Tetragonal VAu5Ag2 from first principles

VAu5Ag2 was derived from MnAu5Ag2 (I4/mmm) by replacing Mn by V.

How was it computed?
VASP relaxed the cell in PBEsol, with PBE PAW potentials (V_sv, Ag, Au), a 500 eV cutoff, Gaussian smearing of 0.1 eV. That geometry also served for the hybrid HSE06 (our DFT code).

Computing times, on virtual CPUs of a shared AMD EPYC server
Method | k-points | One run
PBEsol (VASP) | 10×10×10 | not given
r2SCAN+rVV10 (our DFT code) | 10×10×10 | 88 s on 2 CPUs
HSE06 (our DFT code) | 8×8×8 | 94 s on 16 CPUs
PBEsol+DMFT (w2dynamics) | 8×8×8 | not given
One run is the wall time to compute the 8-atom cell from scratch, at fixed geometry with those k-points, plus any analysis of its bands, orbitals and charges, which differs between methods. DMFT's k-points and times are for primitive cells, which can have fewer atoms, and one run covers its bands and all the iterations of its loop.

The anisotropy is the energy with the spins across an axis, as a mean over such directions, less that with them along it. Here that axis is the crystal's main axis of symmetry. It is the spin-orbit part alone, with no dipolar or shape energy, for a perfectly ordered crystal at 0 K, from the magnetic force theorem on a finer k-mesh than the one listed (in the first method, 16×16×16). In tests on 17 metals, PBEsol gave the measured sign for 16, but came within a factor of two for only 10. HSE06 tends to make a metal's bands too wide and its moments too large, so a GGA is often nearer to measurement. The spins were started parallel, and another order may lie lower.

Where are the atoms?
Tetragonal, I4/mmm (No. 139), with a = 4.073 Å, c = 15.964 Å
V 2a (0, 0, 0)
Ag 4e (0, 0, 0.2516)
Au 2b (0, 0, 1/2), 8g (0, 1/2, 0.1222)

What does the calculation predict?
Method | Formation energy (eV/atom) | Spin moment per atom (μB) | Volume per atom (Å³) | Magnetocrystalline anisotropy (positive for an easy axis), in meV/atom
PBEsol | −0.009 | 0.32 | 16.56 | 0.239
HSE06 | n/a | 0.32 | n/a | n/a

It has no band gap in PBEsol, and the states at the Fermi level are mainly V d. It has none in HSE06 either. In our DFT code, PBEsol gives a magnetocrystalline anisotropy (positive for an easy axis) of 0.259 meV/atom. Dynamical mean-field theory (PBEsol+DMFT in w2dynamics; U = 4.9 eV and J = 0.64 eV on V d) describes the paramagnet at 600 K. Such results depend on U and J. The paramagnet is a bad metal, in which d electrons of V scatter too strongly to form quasiparticles, so it has no mass enhancement. It has unscreened d moments of up to 3.1 μB.

What is known of its stability?
At 0 K, PBEsol in our DFT code finds no imaginary vibration at the zone centre, though r2SCAN+rVV10 in our DFT code finds it unstable, with imaginary vibration at the zone centre (down to 59i cm⁻¹).